Relaxed structures from a DFT study of F on C's site in C (Fd-3m)

They can include metastable forms and reference structures, such as a clean host or a free molecule. Learned potentials proposed many of the starting structures, and made any amorphous part.

A periodic cell (C127F, charge +2, atomic moments summing to 0.6 μB), relaxed in r2SCAN:
128
Lattice="7.1195 -7.1195 0 7.1195 0 7.1195 0 -7.1195 7.1195" pbc="T T T"
C 4.875 -3.985 1.347
C 3.13 -2.239 1.341
C 1.451 -0.556 1.445
C 6.502 -5.612 1.504
C 7.563 -8.469 2.239
C 5.775 -6.671 2.23
C 3.995 -4.892 2.225
C 2.225 -3.12 2.225
C 6.679 -7.558 3.119
C 4.874 -5.771 3.132
C 8.449 -5.79 3.119
C 3.113 -4.002 3.112
C 6.66 -3.984 3.132
C 1.342 -2.236 3.126
C 4.893 -2.222 3.112
C 3.129 -0.451 3.128
C 7.556 -10.234 4.004
C 5.781 -8.454 4.003
C 9.344 -8.454 4.01
C 4.003 -6.68 4.003
C 7.562 -6.674 4.009
C 2.226 -4.892 3.995
C 5.78 -4.892 4.011
C 4.003 -3.113 4.003
C 6.674 -9.342 4.895
C 4.896 -7.564 4.895
C 8.454 -7.564 4.897
C 3.134 -5.77 4.873
C 6.674 -5.784 4.897
C 10.232 -5.784 4.895
C 1.35 -3.986 4.875
C 4.894 -4.003 4.893
C 8.454 -4.005 4.895
C 3.114 -2.222 4.891
C 6.66 -2.242 4.874
C 4.875 -0.457 4.875
C 7.558 -12.014 5.784
C 5.782 -10.235 5.783
C 9.345 -10.225 5.781
C 4.002 -8.454 5.782
C 7.561 -8.453 5.784
C 11.115 -8.455 5.781
C 2.232 -6.671 5.774
C 5.784 -6.674 5.784
C 9.341 -6.673 5.784
C 4.011 -4.891 5.78
C 7.563 -4.895 5.784
C 5.781 -3.121 5.781
C 1.502 -5.617 6.506
C 6.501 -0.614 6.502
C 6.679 -11.118 6.68
C 4.896 -9.342 6.673
C 8.454 -9.339 6.673
C 3.121 -7.558 6.68
C 6.675 -7.563 6.673
C 10.229 -7.563 6.673
C 4.899 -5.783 6.673
C 8.453 -5.784 6.674
C 12.007 -5.79 6.679
C 3.134 -3.984 6.659
C 6.674 -4.007 6.673
C 10.232 -4.005 6.673
C 4.874 -2.242 6.661
C 8.449 -2.229 6.68
C 5.779 -12.011 7.562
C 9.351 -12.004 7.56
C 4.003 -10.234 7.558
C 7.562 -10.228 7.563
C 11.122 -10.233 7.569
C 2.244 -8.474 7.567
C 5.783 -8.452 7.562
C 9.341 -8.452 7.563
C 12.894 -8.46 7.56
C 4.01 -6.673 7.563
C 7.562 -6.673 7.563
C 11.117 -6.673 7.563
C 5.784 -4.894 7.564
C 9.341 -4.894 7.562
C 7.562 -3.119 7.563
F 7.734 -13.922 7.692
C 8.447 -11.118 8.446
C 12.007 -7.557 8.446
C 3.121 -5.79 8.448
C 6.679 -2.229 8.448
C 6.674 -9.339 8.452
C 10.232 -9.342 8.452
C 4.899 -7.563 8.453
C 8.453 -7.562 8.452
C 6.675 -5.784 8.452
C 10.229 -5.783 8.453
C 4.896 -4.005 8.453
C 8.454 -4.007 8.453
C 7.559 -12.006 9.348
C 11.122 -12.012 9.343
C 5.781 -10.225 9.344
C 9.341 -10.233 9.342
C 12.901 -10.232 9.343
C 4.01 -8.455 9.344
C 7.562 -8.452 9.341
C 11.122 -8.453 9.342
C 5.784 -6.672 9.342
C 9.341 -6.674 9.342
C 7.561 -4.894 9.342
C 9.363 -13.797 9.363
C 10.232 -11.124 10.232
C 8.453 -9.341 10.231
C 12.013 -9.342 10.232
C 6.674 -7.563 10.228
C 10.232 -7.563 10.231
C 4.896 -5.784 10.232
C 8.453 -5.783 10.228
C 6.674 -4.005 10.232
C 11.123 -13.788 11.123
C 9.342 -12.013 11.123
C 12.901 -12.013 11.124
C 7.569 -10.233 11.123
C 11.12 -10.233 11.122
C 5.781 -8.455 11.115
C 9.341 -8.453 11.123
C 7.562 -6.673 11.118
C 12.013 -11.123 12.013
C 10.232 -9.342 12.013
C 8.447 -7.556 12.007
C 6.679 -5.79 12.007
C 12.899 -13.792 12.9
C 11.122 -12.013 12.903
C 9.342 -10.233 12.902
C 7.559 -8.459 12.895

A periodic cell (C127F, charge +1), relaxed in r2SCAN:
128
Lattice="7.1195 -7.1195 0 7.1195 0 7.1195 0 -7.1195 7.1195" pbc="T T T"
C 4.879 -3.993 1.337
C 3.134 -2.245 1.338
C 6.512 -5.64 1.492
C 1.489 -0.605 1.486
C 7.564 -8.459 2.222
C 5.777 -6.674 2.227
C 3.999 -4.897 2.224
C 2.227 -3.125 2.223
C 6.679 -7.564 3.114
C 4.879 -5.786 3.129
C 8.451 -5.796 3.112
C 3.117 -4.008 3.111
C 6.67 -3.995 3.127
C 1.344 -2.244 3.126
C 4.899 -2.228 3.111
C 3.134 -0.454 3.128
C 7.561 -10.238 4.002
C 5.784 -8.459 4.001
C 9.347 -8.459 4.007
C 4.006 -6.68 4.001
C 7.564 -6.68 4.003
C 2.229 -4.896 3.994
C 5.784 -4.899 4.007
C 4.007 -3.118 4.001
C 6.677 -9.349 4.893
C 4.898 -7.568 4.892
C 8.456 -7.569 4.894
C 3.137 -5.783 4.874
C 6.677 -5.789 4.894
C 10.234 -5.789 4.893
C 1.344 -3.994 4.877
C 4.899 -4.009 4.892
C 8.456 -4.01 4.893
C 3.117 -2.228 4.891
C 6.669 -2.244 4.878
C 4.879 -0.453 4.877
C 7.574 -12.001 5.764
C 5.785 -10.242 5.783
C 9.349 -10.23 5.779
C 4.006 -8.46 5.782
C 7.565 -8.459 5.782
C 11.119 -8.46 5.78
C 2.257 -6.666 5.755
C 5.787 -6.68 5.782
C 9.343 -6.679 5.782
C 4.017 -4.895 5.778
C 7.565 -4.9 5.782
C 5.784 -3.124 5.782
C 6.514 -0.608 6.525
C 1.475 -5.667 6.551
C 6.683 -11.129 6.678
C 4.898 -9.349 6.672
C 8.457 -9.346 6.671
C 3.123 -7.562 6.675
C 6.677 -7.569 6.672
C 10.233 -7.569 6.672
C 4.902 -5.788 6.671
C 8.456 -5.789 6.672
C 12.013 -5.795 6.677
C 3.137 -3.991 6.667
C 6.677 -4.011 6.672
C 10.234 -4.01 6.672
C 4.879 -2.245 6.668
C 8.451 -2.23 6.678
F 7.807 -13.646 7.42
C 9.377 -11.99 7.548
C 5.778 -12.017 7.571
C 4.005 -10.239 7.559
C 7.566 -10.236 7.561
C 11.126 -10.237 7.562
C 2.234 -8.468 7.569
C 5.787 -8.459 7.561
C 9.344 -8.458 7.562
C 12.897 -8.463 7.557
C 4.013 -6.679 7.561
C 7.565 -6.679 7.562
C 11.122 -6.68 7.562
C 5.787 -4.899 7.562
C 9.344 -4.9 7.561
C 7.564 -3.121 7.562
C 8.453 -11.128 8.443
C 12.011 -7.566 8.449
C 3.124 -5.792 8.444
C 6.678 -2.232 8.447
C 6.677 -9.347 8.452
C 10.235 -9.349 8.451
C 4.902 -7.569 8.452
C 8.456 -7.569 8.452
C 6.678 -5.789 8.451
C 10.233 -5.789 8.452
C 4.898 -4.01 8.451
C 8.456 -4.011 8.452
C 7.557 -12.019 9.343
C 11.125 -12.019 9.343
C 5.784 -10.234 9.342
C 9.343 -10.24 9.342
C 12.904 -10.238 9.342
C 4.013 -8.46 9.343
C 7.566 -8.458 9.341
C 11.123 -8.459 9.342
C 5.787 -6.678 9.341
C 9.344 -6.679 9.341
C 7.565 -4.899 9.341
C 9.354 -13.807 9.35
C 10.235 -11.13 10.231
C 8.456 -9.348 10.231
C 12.015 -9.349 10.231
C 6.677 -7.569 10.23
C 10.235 -7.569 10.232
C 4.899 -5.79 10.232
C 8.457 -5.788 10.229
C 6.677 -4.01 10.231
C 11.124 -13.795 11.122
C 9.343 -12.02 11.12
C 12.905 -12.02 11.125
C 7.568 -10.239 11.122
C 11.124 -10.239 11.122
C 5.784 -8.459 11.116
C 9.343 -8.459 11.123
C 7.566 -6.679 11.119
C 12.016 -11.13 12.013
C 10.235 -9.349 12.013
C 8.453 -7.561 12.011
C 6.683 -5.795 12.012
C 12.898 -13.808 12.9
C 11.125 -12.02 12.902
C 9.343 -10.238 12.902
C 7.557 -8.46 12.903

A periodic cell (C279F, charge +1), relaxed in r2SCAN:
280
Lattice="0 -7.1195 10.6792 -7.1195 -10.6792 0 10.6792 0 -7.1195" pbc="T T T"
C 9.337 -1.339 -6.685
C 4.889 -7.561 -5.79
C 6.674 -5.783 -5.785
C 8.454 -4.005 -5.784
C 8.453 -0.439 -5.79
C 2.952 -9.181 -5.636
C 2.217 -10.224 -4.891
C 3.996 -8.446 -4.89
C 5.782 -6.675 -4.895
C 7.564 -4.894 -4.894
C 5.784 -3.114 -4.893
C 9.346 -3.113 -4.896
C 7.567 -1.333 -4.897
C 3.123 -11.12 -4.003
C 4.89 -9.352 -4.003
C 1.314 -9.337 -3.985
C 6.672 -7.566 -4.008
C 3.108 -7.543 -3.985
C 4.894 -5.781 -4.004
C 6.675 -4.003 -4.005
C 4.893 -2.224 -4.004
C 8.457 -2.222 -4.007
C 6.674 -0.445 -4.004
C 2.227 -12.013 -3.117
C 0.438 -10.235 -3.107
C 4.006 -10.235 -3.111
C 2.221 -8.45 -3.105
C 5.782 -8.456 -3.118
C 0.443 -6.672 -3.111
C 4.005 -6.666 -3.107
C 7.562 -6.676 -3.117
C 2.224 -4.891 -3.112
C 5.785 -4.893 -3.115
C 4.004 -3.113 -3.113
C 7.566 -3.114 -3.116
C 5.784 -1.336 -3.114
C 3.115 -12.905 -2.224
C -2.224 -11.124 -2.224
C 1.335 -11.124 -2.223
C 4.895 -11.126 -2.22
C -0.448 -9.343 -2.22
C 3.114 -9.344 -2.222
C 1.332 -7.561 -2.219
C 4.893 -7.564 -2.225
C -0.446 -5.783 -2.223
C 3.113 -5.78 -2.221
C 6.674 -5.785 -2.227
C 1.334 -4.004 -2.223
C 4.894 -4.003 -2.224
C 8.455 -4.004 -2.226
C 3.113 -2.222 -2.222
C 6.676 -2.224 -2.226
C 2.224 -13.794 -1.335
C 0.446 -12.015 -1.334
C 4.004 -12.015 -1.334
C -1.335 -10.235 -1.333
C 2.224 -10.234 -1.334
C 5.784 -10.234 -1.334
C -3.107 -8.451 -1.338
C 0.444 -8.454 -1.331
C 4.003 -8.454 -1.334
C 7.562 -8.455 -1.338
C -1.333 -6.673 -1.334
C 2.224 -6.672 -1.331
C 5.783 -6.675 -1.338
C 0.446 -4.895 -1.333
C 4.005 -4.894 -1.334
C 7.564 -4.894 -1.337
C 2.224 -3.112 -1.332
C 5.787 -3.114 -1.336
C 4.003 -1.334 -1.333
C 6.669 -7.566 -0.451
C -3.985 -7.544 -0.451
C 3.114 -14.684 -0.446
C 1.335 -12.905 -0.444
C 4.895 -12.902 -0.447
C -4.002 -11.12 -0.437
C -0.444 -11.125 -0.444
C 3.114 -11.123 -0.445
C -2.222 -9.343 -0.445
C 1.334 -9.344 -0.443
C 4.892 -9.345 -0.446
C -0.445 -7.564 -0.443
C 3.114 -7.564 -0.443
C -2.222 -5.781 -0.445
C 1.335 -5.784 -0.442
C 4.894 -5.785 -0.445
C 8.453 -5.784 -0.449
C -0.445 -4.008 -0.444
C 3.116 -4.006 -0.443
C 6.676 -4.005 -0.445
C 1.331 -2.226 -0.436
C 4.898 -2.226 -0.444
C 0.446 -13.795 0.445
C 4.002 -13.788 0.438
C -1.332 -12.015 0.446
C 2.225 -12.014 0.445
C 5.783 -12.012 0.444
C -3.11 -10.235 0.446
C 0.445 -10.235 0.446
C 4.003 -10.234 0.445
C -1.334 -8.454 0.446
C 2.224 -8.455 0.446
C 5.781 -8.455 0.442
C -4.891 -8.447 0.436
C -3.108 -6.667 0.447
C 0.445 -6.675 0.446
C 4.005 -6.675 0.445
C 7.555 -6.673 0.435
C -1.334 -4.895 0.446
C 2.227 -4.896 0.447
C 5.787 -4.897 0.444
C 9.344 -4.896 0.445
C 0.446 -3.118 0.446
C 4.016 -3.126 0.447
C 2.254 -1.364 0.461
F -6.495 -10.414 0.627
C 1.336 -14.685 1.335
C -3.979 -12.929 1.343
C -0.443 -12.905 1.335
C 3.114 -12.902 1.335
C -2.22 -11.126 1.337
C 1.335 -11.124 1.334
C 4.892 -11.124 1.335
C -4.002 -9.352 1.331
C -0.444 -9.344 1.335
C 3.113 -9.344 1.335
C 6.668 -9.347 1.331
C -2.224 -7.564 1.335
C 1.335 -7.565 1.336
C 4.893 -7.566 1.334
C 8.431 -7.572 1.312
C -0.444 -5.785 1.336
C 3.116 -5.787 1.336
C 6.673 -5.786 1.334
C 10.237 -5.788 1.33
C 1.336 -4.009 1.337
C 4.901 -4.011 1.336
C -0.437 -2.226 1.331
C -5.648 -11.26 1.471
C 4.008 -15.569 2.219
C -1.331 -13.797 2.225
C 2.224 -13.795 2.226
C -3.1 -12.021 2.232
C 0.446 -12.013 2.224
C 4.003 -12.014 2.225
C -1.332 -10.235 2.226
C 2.224 -10.234 2.225
C 5.781 -10.235 2.224
C -3.117 -8.456 2.224
C 0.445 -8.455 2.225
C 4.004 -8.456 2.225
C 7.554 -8.458 2.22
C -1.335 -6.675 2.225
C 2.225 -6.676 2.226
C 5.784 -6.677 2.224
C 9.337 -6.679 2.218
C 0.446 -4.896 2.227
C 4.008 -4.9 2.226
C 7.566 -4.896 2.225
C 2.232 -3.13 2.232
C -6.659 -12.042 2.254
C -4.865 -10.25 2.254
C 1.331 -16.467 3.117
C -0.445 -14.685 3.115
C 3.118 -14.679 3.118
C -5.776 -12.929 3.139
C -2.218 -12.909 3.12
C 1.334 -12.901 3.115
C 4.894 -12.901 3.114
C -3.98 -11.132 3.139
C -0.443 -11.124 3.116
C 3.114 -11.123 3.114
C 6.669 -11.127 3.114
C 8.433 -9.364 3.108
C -2.222 -9.345 3.116
C 1.335 -9.343 3.114
C 4.893 -9.345 3.115
C -0.445 -7.564 3.114
C 3.114 -7.566 3.115
C 6.671 -7.565 3.114
C -2.226 -5.785 3.114
C 1.335 -5.787 3.116
C 4.896 -5.787 3.115
C -0.445 -4.007 3.116
C 3.12 -4.013 3.119
C -1.335 -15.575 4.004
C 2.219 -15.567 4.007
C -3.112 -13.798 4.008
C 0.437 -13.785 4.003
C 4.004 -13.791 4.004
C -4.888 -12.021 4.018
C -1.332 -12.014 4.007
C 2.224 -12.012 4.005
C 5.782 -12.014 4.005
C -3.105 -10.236 4.014
C 0.446 -10.233 4.004
C 4.003 -10.234 4.005
C 7.556 -10.241 4.006
C -1.334 -8.453 4.004
C 2.225 -8.455 4.005
C 5.784 -8.456 4.004
C 0.444 -6.676 4.005
C 4.005 -6.677 4.005
C 7.563 -6.674 4.004
C -1.336 -4.896 4.004
C 2.226 -4.9 4.007
C 0.447 -3.126 4.015
C -0.448 -16.464 4.895
C -2.223 -14.686 4.896
C 1.313 -14.662 4.902
C -4.001 -12.908 4.901
C -0.448 -12.901 4.896
C 3.114 -12.899 4.895
C -2.22 -11.125 4.899
C 1.334 -11.123 4.894
C 4.894 -11.123 4.895
C -4.006 -9.345 4.895
C -0.445 -9.345 4.893
C 3.115 -9.344 4.895
C 6.672 -9.345 4.895
C -2.227 -7.564 4.892
C 1.335 -7.565 4.894
C 4.894 -7.565 4.894
C -0.446 -5.785 4.894
C 3.115 -5.787 4.895
C 1.335 -4.012 4.9
C -3.113 -15.575 5.783
C 0.436 -15.57 5.788
C -4.894 -13.796 5.786
C -1.336 -13.793 5.786
C 2.221 -13.783 5.789
C -3.113 -12.015 5.788
C 0.444 -12.012 5.785
C 4.004 -12.011 5.786
C -1.334 -10.235 5.784
C 2.225 -10.233 5.784
C 0.444 -8.455 5.783
C 4.005 -8.454 5.785
C -1.336 -6.675 5.782
C 2.225 -6.676 5.784
C 5.785 -6.675 5.784
C 0.445 -4.898 5.786
C -2.222 -16.463 6.672
C -4.002 -14.683 6.671
C -0.449 -14.681 6.678
C -2.225 -12.904 6.675
C 1.332 -12.899 6.679
C -4.006 -11.125 6.674
C -0.446 -11.127 6.672
C 3.114 -11.121 6.676
C -2.229 -9.347 6.669
C 1.334 -9.344 6.673
C -0.446 -7.565 6.67
C 3.114 -7.565 6.673
C 1.335 -5.785 6.673
C -3.108 -17.356 7.557
C -4.891 -15.571 7.557
C -1.335 -15.573 7.566
C -3.114 -13.794 7.564
C -1.335 -12.016 7.564
C -3.117 -10.236 7.563
C 0.446 -10.241 7.558
C -1.34 -8.459 7.554
C 2.223 -8.453 7.566
C 0.444 -6.675 7.562
C -3.986 -16.458 8.434
C -5.778 -14.663 8.434
C -0.452 -9.364 8.433
C -2.221 -14.682 8.454
C -4.004 -12.9 8.452
C -2.228 -11.128 8.452
C 1.329 -7.559 8.452
C -4.891 -17.344 9.337
C -4.892 -13.786 9.341
C -3.116 -12.014 9.344
C -1.339 -10.243 9.341
C 0.436 -8.458 9.337
C -5.637 -16.302 10.073
C -0.608 -7.713 10.071

A periodic cell (C279F, charge -1, atomic moments summing to 1.4 μB), relaxed in r2SCAN:
280
Lattice="0 -7.1195 10.6792 -7.1195 -10.6792 0 10.6792 0 -7.1195" pbc="T T T"
C 9.345 -1.343 -6.697
F 3.725 -9.968 -6.404
C 4.882 -7.569 -5.787
C 6.673 -5.784 -5.785
C 8.454 -4.004 -5.785
C 8.459 -0.433 -5.788
C 2.956 -9.188 -5.628
C 5.78 -6.678 -4.898
C 7.564 -4.894 -4.894
C 5.785 -3.113 -4.895
C 9.349 -3.11 -4.899
C 7.569 -1.331 -4.898
C 2.175 -10.204 -4.846
C 3.974 -8.406 -4.848
C 3.117 -11.112 -4.009
C 1.298 -9.334 -3.968
C 4.881 -9.346 -4.01
C 6.67 -7.567 -4.008
C 3.104 -7.528 -3.97
C 4.893 -5.781 -4.004
C 6.676 -4.003 -4.005
C 4.895 -2.225 -4.004
C 8.458 -2.222 -4.008
C 6.674 -0.444 -4.004
C 2.228 -12.01 -3.118
C 0.427 -10.23 -3.096
C 4 -10.23 -3.114
C 5.778 -8.456 -3.12
C 2.212 -8.442 -3.094
C 0.44 -6.668 -3.11
C 3.999 -6.656 -3.098
C 7.562 -6.676 -3.117
C 2.223 -4.889 -3.109
C 5.785 -4.893 -3.115
C 4.005 -3.113 -3.113
C 7.567 -3.113 -3.117
C 5.787 -1.336 -3.115
C 3.115 -12.904 -2.225
C -2.222 -11.125 -2.227
C 1.333 -11.123 -2.222
C 4.892 -11.121 -2.226
C -0.456 -9.342 -2.213
C 3.11 -9.34 -2.219
C 1.328 -7.557 -2.212
C 4.89 -7.562 -2.225
C -0.447 -5.781 -2.222
C 3.114 -5.774 -2.214
C 6.674 -5.785 -2.226
C 1.335 -4.003 -2.224
C 4.896 -4.003 -2.224
C 8.455 -4.004 -2.227
C 3.116 -2.224 -2.224
C 6.678 -2.225 -2.226
C 2.225 -13.794 -1.335
C 0.446 -12.015 -1.333
C 4.004 -12.01 -1.339
C -1.339 -10.234 -1.33
C 2.222 -10.233 -1.331
C 5.782 -10.232 -1.336
C -3.11 -8.453 -1.337
C 0.439 -8.451 -1.327
C 4.001 -8.452 -1.332
C 7.56 -8.455 -1.338
C -1.335 -6.671 -1.333
C 2.222 -6.668 -1.327
C 5.781 -6.675 -1.338
C 0.445 -4.892 -1.333
C 4.005 -4.89 -1.329
C 7.567 -4.896 -1.336
C 2.225 -3.113 -1.332
C 5.789 -3.115 -1.335
C 4.006 -1.334 -1.334
C 4.893 -12.898 -0.452
C 6.668 -7.563 -0.452
C 3.115 -14.684 -0.445
C 1.335 -12.906 -0.444
C -4.004 -11.126 -0.446
C -0.446 -11.124 -0.443
C 3.113 -11.124 -0.445
C -2.227 -9.345 -0.442
C 1.332 -9.342 -0.442
C 4.892 -9.343 -0.445
C -0.448 -7.562 -0.44
C 3.113 -7.562 -0.442
C -3.989 -7.546 -0.44
C -2.221 -5.777 -0.443
C 1.334 -5.781 -0.44
C 4.896 -5.785 -0.444
C 8.455 -5.786 -0.447
C -0.443 -4.002 -0.444
C 3.119 -4.004 -0.442
C 6.678 -4.007 -0.445
C 1.338 -2.224 -0.446
C 4.9 -2.228 -0.445
C 0.448 -13.797 0.447
C 4.006 -13.784 0.434
C -1.333 -12.016 0.446
C 2.224 -12.014 0.446
C 5.783 -12.012 0.443
C -3.118 -10.237 0.444
C 0.444 -10.233 0.447
C 4.002 -10.234 0.445
C -4.888 -8.456 0.423
C -1.338 -8.453 0.448
C 2.223 -8.453 0.447
C 5.782 -8.455 0.443
C -3.106 -6.664 0.443
C 0.443 -6.673 0.448
C 4.005 -6.674 0.447
C 7.557 -6.679 0.433
C -1.332 -4.89 0.445
C 2.226 -4.894 0.448
C 5.791 -4.901 0.447
C 9.35 -4.9 0.448
C 0.449 -3.111 0.444
C 4.022 -3.129 0.448
C 2.243 -1.352 0.454
C 1.339 -14.689 1.337
C -3.978 -12.93 1.328
C -0.443 -12.906 1.335
C 3.114 -12.904 1.334
C -2.224 -11.125 1.335
C 1.333 -11.123 1.335
C 4.892 -11.124 1.334
C -4.013 -9.351 1.329
C -0.447 -9.343 1.336
C 3.114 -9.344 1.335
C 6.671 -9.345 1.334
C -2.226 -7.563 1.336
C 1.334 -7.563 1.337
C 4.894 -7.565 1.335
C 8.438 -7.561 1.317
C -0.445 -5.783 1.337
C 3.115 -5.785 1.336
C 6.678 -5.789 1.334
C 10.242 -5.792 1.341
C 1.336 -4.005 1.336
C 4.904 -4.014 1.334
C -0.438 -2.217 1.328
C -5.623 -11.286 1.46
C 4.026 -15.576 2.217
C -1.332 -13.797 2.225
C 2.228 -13.798 2.228
C -6.653 -12.021 2.224
C -3.107 -12.018 2.226
C 0.445 -12.014 2.225
C 4.003 -12.014 2.224
C -4.888 -10.256 2.223
C -1.336 -10.234 2.225
C 2.224 -10.234 2.225
C 5.781 -10.236 2.224
C -3.121 -8.458 2.22
C 0.444 -8.454 2.225
C 4.004 -8.454 2.225
C 7.559 -8.457 2.222
C -1.335 -6.675 2.226
C 2.225 -6.675 2.226
C 5.786 -6.676 2.225
C 9.346 -6.697 2.216
C 0.446 -4.894 2.226
C 4.008 -4.898 2.226
C 7.57 -4.9 2.228
C 2.23 -3.122 2.227
C 1.34 -16.468 3.125
C -0.445 -14.684 3.115
C 3.117 -14.689 3.126
C -5.789 -12.921 3.132
C -2.222 -12.904 3.115
C 1.333 -12.902 3.115
C 4.891 -12.905 3.115
C -3.989 -11.119 3.132
C -0.446 -11.123 3.114
C 3.113 -11.123 3.114
C 6.667 -11.13 3.116
C 8.436 -9.362 3.119
C -2.226 -9.344 3.115
C 1.334 -9.344 3.115
C 4.894 -9.345 3.114
C -0.445 -7.564 3.115
C 3.115 -7.565 3.115
C 6.674 -7.565 3.114
C -2.227 -5.785 3.115
C 1.335 -5.785 3.116
C 4.895 -5.786 3.115
C -0.444 -4.005 3.116
C 3.116 -4.008 3.116
C -1.336 -15.573 4.004
C 2.177 -15.526 4.034
C -3.115 -13.794 4.004
C 0.428 -13.778 4.007
C 4 -13.794 4.007
C -4.894 -12.015 4.009
C -1.339 -12.01 4.006
C 2.223 -12.012 4.004
C 5.78 -12.017 4.004
C -3.108 -10.235 4.013
C 0.444 -10.233 4.004
C 4.004 -10.235 4.004
C 7.554 -10.245 4.002
C -1.336 -8.454 4.003
C 2.225 -8.455 4.004
C 5.785 -8.455 4.004
C 0.445 -6.675 4.005
C 4.006 -6.676 4.005
C 7.565 -6.673 4.005
C -1.335 -4.896 4.003
C 2.226 -4.897 4.007
C 0.447 -3.125 4.015
C -0.447 -16.461 4.895
C -2.226 -14.683 4.894
C 1.299 -14.648 4.904
C -4.005 -12.904 4.896
C -0.455 -12.896 4.893
C 3.111 -12.898 4.897
C -2.223 -11.121 4.899
C 1.334 -11.122 4.894
C 4.894 -11.124 4.895
C -4.007 -9.343 4.893
C -0.445 -9.344 4.894
C 3.116 -9.345 4.893
C 6.674 -9.345 4.894
C -2.227 -7.565 4.893
C 1.336 -7.565 4.894
C 4.896 -7.566 4.894
C -0.445 -5.785 4.895
C 3.116 -5.787 4.894
C 1.334 -4.011 4.9
C -3.113 -15.574 5.782
C 0.425 -15.562 5.796
C -4.894 -13.794 5.784
C -1.342 -13.79 5.786
C 2.213 -13.774 5.796
C -3.116 -12.013 5.786
C 0.44 -12.012 5.782
C 4.003 -12.011 5.786
C -1.334 -10.236 5.785
C 2.225 -10.233 5.783
C 0.446 -8.456 5.783
C 4.006 -8.456 5.783
C -1.335 -6.676 5.783
C 2.227 -6.677 5.784
C 5.788 -6.673 5.781
C 0.446 -4.899 5.788
C -2.218 -16.465 6.667
C -4.005 -14.684 6.672
C -0.455 -14.677 6.681
C -2.229 -12.903 6.676
C 1.329 -12.893 6.68
C -4.007 -11.122 6.674
C -0.445 -11.129 6.669
C 3.114 -11.122 6.676
C -2.227 -9.344 6.67
C 1.336 -9.347 6.671
C -0.444 -7.566 6.672
C 3.119 -7.566 6.671
C 1.336 -5.788 6.675
C -3.1 -17.353 7.549
C -4.89 -15.574 7.557
C -1.339 -15.571 7.568
C -3.117 -13.794 7.566
C -1.337 -12.015 7.564
C -3.116 -10.233 7.563
C 0.444 -10.248 7.551
C -1.336 -8.459 7.556
C 2.226 -8.454 7.564
C 0.448 -6.679 7.566
C -3.979 -16.472 8.429
C -5.79 -14.667 8.436
C -0.438 -9.37 8.428
C -2.226 -14.682 8.457
C -4.007 -12.902 8.454
C -2.227 -11.125 8.453
C 1.337 -7.567 8.454
C -4.877 -17.346 9.327
C -4.895 -13.789 9.342
C -3.116 -12.014 9.343
C -1.336 -10.241 9.34
C 0.438 -8.472 9.326
C -5.623 -16.34 10.073
C -0.571 -7.729 10.07
